HfZrIn2 (Pmc21)

HfZrIn2 was built from HfSi (Pnma) by replacing Si by In, then making a 4 + 4 superlattice of Hf and Zr (001) planes.

VASP relaxed the cell in PBEsol, with PBE PAW potentials (Zr_sv, In_d, Hf_pv), a 450 eV cutoff, Gaussian smearing of 0.1 eV. A copy was also relaxed with the machine-learned potential PET-OMAD-S.

Computing times, on virtual CPUs of a shared server
Method | k-points | One run
PBEsol (VASP) | 7×4×3 | 3.6 min on 4 CPUs
PET-OMAD-S | n/a | under 1 s on 1 CPU
One run is the wall time to compute the 16-atom cell from scratch, at fixed geometry with those k-points, plus any analysis of its bands, orbitals and charges, which differs between methods.

The density of states is a broadened average over interpolated bands, and can be 20% or more from the value at the Fermi level itself.

Formation energy (eV/atom): PBEsol gives −0.148, PET-OMAD-S gives −0.160
Volume per atom (Å³): PBEsol gives 22.22, PET-OMAD-S gives 22.10
Bulk modulus (GPa): PET-OMAD-S gives 101
Density of states within 0.4 eV of E_F (states/eV per atom): PBEsol gives 0.68

It has no band gap in PBEsol, and the states at the Fermi level are mainly Zr d and Hf d.

At 0 K, PET-OMAD-S finds no imaginary vibration in a supercell of 32 atoms.

Orthorhombic, Pmc21 (No. 26), with a = 4.103 Å, b = 11.430 Å, c = 7.582 Å
In 2a (0, 0.0472, 0.545), 2a (0, 0.4537, 0.045), 2b (1/2, 0.7016, 0.454), 2b (1/2, 0.2039, 0.457)
Zr 2a (0, 0.1902, 0.179), 2b (1/2, 0.0616, 0.821)
Hf 2a (0, 0.6877, 0.179), 2b (1/2, 0.4383, 0.321)